Crystal record: Sb4Se4I3Cl (Cm)

This crystal was modelled from SbSeCl (R-3m) by replacing 75% of the Cl by I in an ordered pattern.

We optimised the atoms and lattice with plane-wave r2SCAN+D3(BJ), keeping the symmetry. For comparison we relaxed it with the hybrid HSE06+D3(BJ).

Computing times, on virtual CPUs of a shared Intel Xeon server
Method | k-points | One run
r2SCAN+D3(BJ) | 6×4×6 | 3.3 min on 2 CPUs
HSE06+D3(BJ) | 4×3×4 | 3.6 min on 4 CPUs
One run is the wall time to compute the 12-atom cell from scratch, at fixed geometry with those k-points, plus any analysis of its bands, orbitals and charges, which differs between methods. Semilocal runs correct the energies, forces and stresses of HSE06+D3(BJ) for a coarse k-mesh, and a single run's time leaves them out.

Spin-orbit coupling is left out of the properties listed below, though the crystal holds I and Sb. The formation energy's elemental references include the I2 molecule. HSE06+D3(BJ): In tests on layered crystals, this functional made a layer's own lattice about 1% too small, and put the layers about 3% too close. The HSE06+D3(BJ) k-mesh is coarse, which can put its gap about 0.05 eV off.

{"space_group": "Cm (No. 8)", "abc_angstrom": [26.757, 4.091, 7.058], "angles": [90, 95.01, 90], "sites": [["I", "2a", 0.3114, 0, 0.1012], ["I", "2a", 0.8127, 0, 0.6051], ["Cl", "2a", 0.6743, 0, 0.8861], ["I", "2a", 0.1908, 0, 0.4048], ["Se", "2a", 0.0547, 0, 0.6874], ["Se", "2a", 0.5558, 0, 0.1829], ["Se", "2a", 0.9476, 0, 0.3159], ["Se", "2a", 0.4469, 0, 0.8153], ["Sb", "2a", 0.1112, 0, 0.0341], ["Sb", "2a", 0.6116, 0, 0.5396], ["Sb", "2a", 0.8909, 0, 0.9637], ["Sb", "2a", 0.392, 0, 0.4639]]}

Method | Band gap (eV) | Formation energy (eV/atom) | Volume per atom (Å³)
r2SCAN+D3(BJ) | 0.83 | −0.476 | 32.07
HSE06+D3(BJ) | 0.90 | −0.473 | 30.03

In r2SCAN+D3(BJ) the gap is direct in this ordered cell; the valence edge is mainly Se p; the conduction edge is mainly Sb p. rVV10 in a DFT program disagrees on the band gap, giving 0.44 eV.

At 0 K, r2SCAN+D3(BJ) finds no imaginary vibration at the zone centre. Its r2SCAN+D3(BJ) energy of mixing from SbSeCl and SbSeI in the R-3m structure is +3 meV/atom.